Relaxed structures: CdIn2Te4

One point defect at a time was put into CdIn2Te4: In-on-Cd antisite; Cd interstitial; Li interstitial. The perfect cell has 35 atoms. Its lattice was held, and the atoms relaxed.

A neutral In-on-Cd antisite in CdIn2Te4 (I-4), 35-atom cell, relaxed in PBEsol (our DFT code):
{"group": "I-4", "cell": {"a": 13.94, "c": 12.421}, "sites": [["Cd", "8g", 0.0997, 0.7005, 0.4999], ["In", "2a", 0, 0, 0], ["In", "2b", 0, 0, 0.5], ["In", "2c", 0, 0.5, 0.25], ["In", "8g", 0.0981, 0.202, 0.7484], ["In", "8g", 0.1015, 0.6976, 0.999], ["Te", "8g", 0.0329, 0.8424, 0.1405], ["Te", "8g", 0.0437, 0.3688, 0.8612], ["Te", "8g", 0.0558, 0.3312, 0.3589], ["Te", "8g", 0.0689, 0.8571, 0.6394], ["Te", "8g", 0.2326, 0.2442, 0.1399]]}

A neutral In-on-Cd antisite in CdIn2Te4 (I-4), 35-atom cell, relaxed in PBE+D3(BJ) (CP2K):
{"group": "I-4", "cell": {"a": 13.999, "c": 12.473}, "sites": [["Cd", "8g", 0.0998, 0.7004, 0.4999], ["In", "2a", 0, 0, 0], ["In", "2b", 0, 0, 0.5], ["In", "2c", 0, 0.5, 0.25], ["In", "8g", 0.098, 0.2019, 0.7482], ["In", "8g", 0.1016, 0.698, 0.9986], ["Te", "8g", 0.0311, 0.8419, 0.1409], ["Te", "8g", 0.0425, 0.3705, 0.8599], ["Te", "8g", 0.0571, 0.3298, 0.358], ["Te", "8g", 0.0707, 0.8581, 0.6405], ["Te", "8g", 0.2307, 0.2433, 0.1415]]}

A neutral Cd interstitial in CdIn2Te4 (I-4), 35-atom cell, relaxed in PBEsol (our DFT code):
{"group": "I-4", "cell": {"a": 13.94, "c": 12.421}, "sites": [["Cd", "2a", 0, 0, 0], ["Cd", "2c", 0, 0.5, 0.25], ["Cd", "8g", 0.0956, 0.2106, 0.7411], ["In", "2b", 0, 0, 0.5], ["In", "2d", 0, 0.5, 0.75], ["In", "8g", 0.0999, 0.6897, 0.9905], ["In", "8g", 0.1103, 0.2036, 0.2586], ["Te", "8g", 0.0262, 0.3436, 0.3908], ["Te", "8g", 0.0517, 0.8468, 0.1306], ["Te", "8g", 0.0578, 0.8269, 0.6038], ["Te", "8g", 0.0749, 0.3593, 0.8899], ["Te", "8g", 0.2298, 0.7431, 0.3933]]}

A neutral Cd interstitial in CdIn2Te4 (I-4), 35-atom cell, relaxed in PBE+D3(BJ) (CP2K):
{"group": "I-4", "cell": {"a": 13.999, "c": 12.473}, "sites": [["Cd", "2a", 0, 0, 0], ["Cd", "2c", 0, 0.5, 0.25], ["Cd", "8g", 0.0954, 0.211, 0.7405], ["In", "2b", 0, 0, 0.5], ["In", "2d", 0, 0.5, 0.75], ["In", "8g", 0.0996, 0.6893, 0.9896], ["In", "8g", 0.1109, 0.204, 0.2588], ["Te", "8g", 0.0251, 0.3431, 0.3918], ["Te", "8g", 0.0517, 0.846, 0.1311], ["Te", "8g", 0.0587, 0.8262, 0.6025], ["Te", "8g", 0.0765, 0.36, 0.8905], ["Te", "8g", 0.2289, 0.7422, 0.3947]]}

A neutral Li interstitial in CdIn2Te4 (I-4), 35-atom cell, relaxed in PBEsol (our DFT code):
{"group": "I-4", "cell": {"a": 13.94, "c": 12.421}, "sites": [["Cd", "2d", 0, 0.5, 0.75], ["Cd", "8g", 0.0983, 0.2069, 0.2431], ["In", "2a", 0, 0, 0], ["In", "2c", 0, 0.5, 0.25], ["In", "8g", 0.0988, 0.6937, 0.4952], ["In", "8g", 0.106, 0.2023, 0.755], ["Li", "2b", 0, 0, 0.5], ["Te", "8g", 0.0286, 0.3433, 0.8898], ["Te", "8g", 0.0493, 0.8538, 0.6251], ["Te", "8g", 0.058, 0.8288, 0.1074], ["Te", "8g", 0.0725, 0.3586, 0.3885], ["Te", "8g", 0.232, 0.7423, 0.8925]]}

A neutral Li interstitial in CdIn2Te4 (I-4), 35-atom cell, relaxed in PBE+D3(BJ) (CP2K):
{"group": "I-4", "cell": {"a": 13.999, "c": 12.473}, "sites": [["Cd", "2d", 0, 0.5, 0.75], ["Cd", "8g", 0.098, 0.2071, 0.2433], ["In", "2a", 0, 0, 0], ["In", "2c", 0, 0.5, 0.25], ["In", "8g", 0.099, 0.6939, 0.4945], ["In", "8g", 0.1062, 0.202, 0.7545], ["Li", "2b", 0, 0, 0.5], ["Te", "8g", 0.0275, 0.3422, 0.8904], ["Te", "8g", 0.0486, 0.8556, 0.6237], ["Te", "8g", 0.0591, 0.8272, 0.1066], ["Te", "8g", 0.0741, 0.3598, 0.3896], ["Te", "8g", 0.23, 0.7413, 0.8935]]}
